Relaxed structures: HfSe2

In HfSe2, a fraction x of the Se atoms was replaced by S. Every composition used one cell of 9 atoms with 6 of these sites, and the atoms and the lattice relaxed.

HfSeS (Cm), relaxed in PBE+D3(BJ):
{"group": "Cm", "cell": {"a": 6.339, "b": 10.981, "c": 5.973, "beta": 90.72}, "sites": [["Hf", "2a", 0.0063, 0, 0.9961], ["Hf", "4b", 0.4967, 0.1668, 0.9955], ["S", "2a", 0.3382, 0, 0.2367], ["S", "4b", 0.1628, 0.1676, 0.7572], ["Se", "2a", 0.1655, 0.5, 0.7278], ["Se", "4b", 0.3355, 0.3341, 0.267]]}
